Relaxed structures: Ga7AlTe3Se5

Hydrostatic pressure was applied to Ga7AlTe3Se5. The atoms and the lattice relaxed at each pressure.

Ga7AlTe3Se5 (P3m1), relaxed in HSE06+D3 (VASP):
{"group": "P3m1", "cell": {"a": 3.88, "c": 33.409}, "sites": [["Al", "1a", 0, 0, 0.9622], ["Ga", "1a", 0, 0, 0.0369], ["Ga", "1a", 0, 0, 0.4693], ["Ga", "1a", 0, 0, 0.5425], ["Ga", "1b", "1/3", "2/3", 0.2168], ["Ga", "1b", "1/3", "2/3", 0.29], ["Ga", "1c", "2/3", "1/3", 0.7096], ["Ga", "1c", "2/3", "1/3", 0.7829], ["Se", "1a", 0, 0, 0.323], ["Se", "1a", 0, 0, 0.6769], ["Se", "1b", "1/3", "2/3", 0.5754], ["Se", "1c", "2/3", "1/3", 0.0701], ["Se", "1c", "2/3", "1/3", 0.9304], ["Te", "1a", 0, 0, 0.1767], ["Te", "1a", 0, 0, 0.8231], ["Te", "1b", "1/3", "2/3", 0.4292]]}

Ga7AlTe3Se5 (P3m1), at 2 GPa, relaxed in HSE06+D3 (VASP):
{"group": "P3m1", "cell": {"a": 3.833, "c": 31.842}, "sites": [["Al", "1a", 0, 0, 0.9609], ["Ga", "1a", 0, 0, 0.0386], ["Ga", "1a", 0, 0, 0.4683], ["Ga", "1a", 0, 0, 0.5443], ["Ga", "1b", "1/3", "2/3", 0.2151], ["Ga", "1b", "1/3", "2/3", 0.2911], ["Ga", "1c", "2/3", "1/3", 0.7079], ["Ga", "1c", "2/3", "1/3", 0.784], ["Se", "1a", 0, 0, 0.326], ["Se", "1a", 0, 0, 0.6734], ["Se", "1b", "1/3", "2/3", 0.5791], ["Se", "1c", "2/3", "1/3", 0.0737], ["Se", "1c", "2/3", "1/3", 0.9274], ["Te", "1a", 0, 0, 0.1728], ["Te", "1a", 0, 0, 0.8265], ["Te", "1b", "1/3", "2/3", 0.4259]]}

Ga7AlTe3Se5 (P3m1), at 2 GPa, relaxed in rev-vdW-DF2 (VASP):
{"group": "P3m1", "cell": {"a": 3.862, "c": 31.595}, "sites": [["Al", "1a", 0, 0, 0.9605], ["Ga", "1a", 0, 0, 0.0388], ["Ga", "1a", 0, 0, 0.4683], ["Ga", "1a", 0, 0, 0.545], ["Ga", "1b", "1/3", "2/3", 0.2148], ["Ga", "1b", "1/3", "2/3", 0.2914], ["Ga", "1c", "2/3", "1/3", 0.7072], ["Ga", "1c", "2/3", "1/3", 0.7839], ["Se", "1a", 0, 0, 0.3275], ["Se", "1a", 0, 0, 0.6716], ["Se", "1b", "1/3", "2/3", 0.581], ["Se", "1c", "2/3", "1/3", 0.0752], ["Se", "1c", "2/3", "1/3", 0.9259], ["Te", "1a", 0, 0, 0.1715], ["Te", "1a", 0, 0, 0.8274], ["Te", "1b", "1/3", "2/3", 0.4249]]}

Ga7AlTe3Se5 (P3m1), at 2 GPa, relaxed in r2SCAN+D3(BJ) (VASP):
{"group": "P3m1", "cell": {"a": 3.833, "c": 31.661}, "sites": [["Al", "1a", 0, 0, 0.9607], ["Ga", "1a", 0, 0, 0.0384], ["Ga", "1a", 0, 0, 0.4687], ["Ga", "1a", 0, 0, 0.5445], ["Ga", "1b", "1/3", "2/3", 0.2154], ["Ga", "1b", "1/3", "2/3", 0.2913], ["Ga", "1c", "2/3", "1/3", 0.7075], ["Ga", "1c", "2/3", "1/3", 0.7834], ["Se", "1a", 0, 0, 0.3264], ["Se", "1a", 0, 0, 0.6728], ["Se", "1b", "1/3", "2/3", 0.5796], ["Se", "1c", "2/3", "1/3", 0.0738], ["Se", "1c", "2/3", "1/3", 0.9271], ["Te", "1a", 0, 0, 0.173], ["Te", "1a", 0, 0, 0.8262], ["Te", "1b", "1/3", "2/3", 0.4262]]}

Ga7AlTe3Se5 (P3m1), at 4 GPa, relaxed in HSE06+D3 (VASP):
{"group": "P3m1", "cell": {"a": 3.793, "c": 31.096}, "sites": [["Al", "1a", 0, 0, 0.9603], ["Ga", "1a", 0, 0, 0.0392], ["Ga", "1a", 0, 0, 0.4678], ["Ga", "1a", 0, 0, 0.5451], ["Ga", "1b", "1/3", "2/3", 0.2144], ["Ga", "1b", "1/3", "2/3", 0.2917], ["Ga", "1c", "2/3", "1/3", 0.7073], ["Ga", "1c", "2/3", "1/3", 0.7845], ["Se", "1a", 0, 0, 0.3276], ["Se", "1a", 0, 0, 0.6718], ["Se", "1b", "1/3", "2/3", 0.5809], ["Se", "1c", "2/3", "1/3", 0.0753], ["Se", "1c", "2/3", "1/3", 0.9258], ["Te", "1a", 0, 0, 0.171], ["Te", "1a", 0, 0, 0.8283], ["Te", "1b", "1/3", "2/3", 0.4242]]}

Ga7AlTe3Se5 (P3m1), at 4 GPa, relaxed in rev-vdW-DF2 (VASP):
{"group": "P3m1", "cell": {"a": 3.817, "c": 30.986}, "sites": [["Al", "1a", 0, 0, 0.9601], ["Ga", "1a", 0, 0, 0.0392], ["Ga", "1a", 0, 0, 0.468], ["Ga", "1a", 0, 0, 0.5454], ["Ga", "1b", "1/3", "2/3", 0.2144], ["Ga", "1b", "1/3", "2/3", 0.2919], ["Ga", "1c", "2/3", "1/3", 0.7067], ["Ga", "1c", "2/3", "1/3", 0.7842], ["Se", "1a", 0, 0, 0.3289], ["Se", "1a", 0, 0, 0.6703], ["Se", "1b", "1/3", "2/3", 0.5824], ["Se", "1c", "2/3", "1/3", 0.0765], ["Se", "1c", "2/3", "1/3", 0.9246], ["Te", "1a", 0, 0, 0.1701], ["Te", "1a", 0, 0, 0.8288], ["Te", "1b", "1/3", "2/3", 0.4235]]}

Ga7AlTe3Se5 (P3m1), at 4 GPa, relaxed in r2SCAN+D3(BJ) (VASP):
{"group": "P3m1", "cell": {"a": 3.794, "c": 31.03}, "sites": [["Al", "1a", 0, 0, 0.9602], ["Ga", "1a", 0, 0, 0.0388], ["Ga", "1a", 0, 0, 0.4684], ["Ga", "1a", 0, 0, 0.5451], ["Ga", "1b", "1/3", "2/3", 0.2149], ["Ga", "1b", "1/3", "2/3", 0.2916], ["Ga", "1c", "2/3", "1/3", 0.7071], ["Ga", "1c", "2/3", "1/3", 0.7839], ["Se", "1a", 0, 0, 0.3277], ["Se", "1a", 0, 0, 0.6716], ["Se", "1b", "1/3", "2/3", 0.581], ["Se", "1c", "2/3", "1/3", 0.0751], ["Se", "1c", "2/3", "1/3", 0.9257], ["Te", "1a", 0, 0, 0.1715], ["Te", "1a", 0, 0, 0.8276], ["Te", "1b", "1/3", "2/3", 0.4248]]}

Ga7AlTe3Se5 (P3m1), at 8 GPa, relaxed in HSE06+D3 (VASP):
{"group": "P3m1", "cell": {"a": 3.723, "c": 30.247}, "sites": [["Al", "1a", 0, 0, 0.9596], ["Ga", "1a", 0, 0, 0.0396], ["Ga", "1a", 0, 0, 0.4675], ["Ga", "1a", 0, 0, 0.5458], ["Ga", "1b", "1/3", "2/3", 0.214], ["Ga", "1b", "1/3", "2/3", 0.2923], ["Ga", "1c", "2/3", "1/3", 0.7065], ["Ga", "1c", "2/3", "1/3", 0.7848], ["Se", "1a", 0, 0, 0.3296], ["Se", "1a", 0, 0, 0.6698], ["Se", "1b", "1/3", "2/3", 0.583], ["Se", "1c", "2/3", "1/3", 0.0771], ["Se", "1c", "2/3", "1/3", 0.9238], ["Te", "1a", 0, 0, 0.169], ["Te", "1a", 0, 0, 0.8302], ["Te", "1b", "1/3", "2/3", 0.4223]]}

Ga7AlTe3Se5 (P3m1), at 8 GPa, relaxed in rev-vdW-DF2 (VASP):
{"group": "P3m1", "cell": {"a": 3.743, "c": 30.246}, "sites": [["Al", "1a", 0, 0, 0.9597], ["Ga", "1a", 0, 0, 0.0395], ["Ga", "1a", 0, 0, 0.4678], ["Ga", "1a", 0, 0, 0.5459], ["Ga", "1b", "1/3", "2/3", 0.2141], ["Ga", "1b", "1/3", "2/3", 0.2922], ["Ga", "1c", "2/3", "1/3", 0.7062], ["Ga", "1c", "2/3", "1/3", 0.7844], ["Se", "1a", 0, 0, 0.3306], ["Se", "1a", 0, 0, 0.6687], ["Se", "1b", "1/3", "2/3", 0.5841], ["Se", "1c", "2/3", "1/3", 0.0782], ["Se", "1c", "2/3", "1/3", 0.9229], ["Te", "1a", 0, 0, 0.1684], ["Te", "1a", 0, 0, 0.8305], ["Te", "1b", "1/3", "2/3", 0.4218]]}

Ga7AlTe3Se5 (P3m1), at 8 GPa, relaxed in r2SCAN+D3(BJ) (VASP):
{"group": "P3m1", "cell": {"a": 3.728, "c": 30.228}, "sites": [["Al", "1a", 0, 0, 0.9598], ["Ga", "1a", 0, 0, 0.0394], ["Ga", "1a", 0, 0, 0.4681], ["Ga", "1a", 0, 0, 0.5458], ["Ga", "1b", "1/3", "2/3", 0.2144], ["Ga", "1b", "1/3", "2/3", 0.2921], ["Ga", "1c", "2/3", "1/3", 0.7064], ["Ga", "1c", "2/3", "1/3", 0.7841], ["Se", "1a", 0, 0, 0.3294], ["Se", "1a", 0, 0, 0.6698], ["Se", "1b", "1/3", "2/3", 0.5829], ["Se", "1c", "2/3", "1/3", 0.0769], ["Se", "1c", "2/3", "1/3", 0.9241], ["Te", "1a", 0, 0, 0.1696], ["Te", "1a", 0, 0, 0.8293], ["Te", "1b", "1/3", "2/3", 0.4231]]}
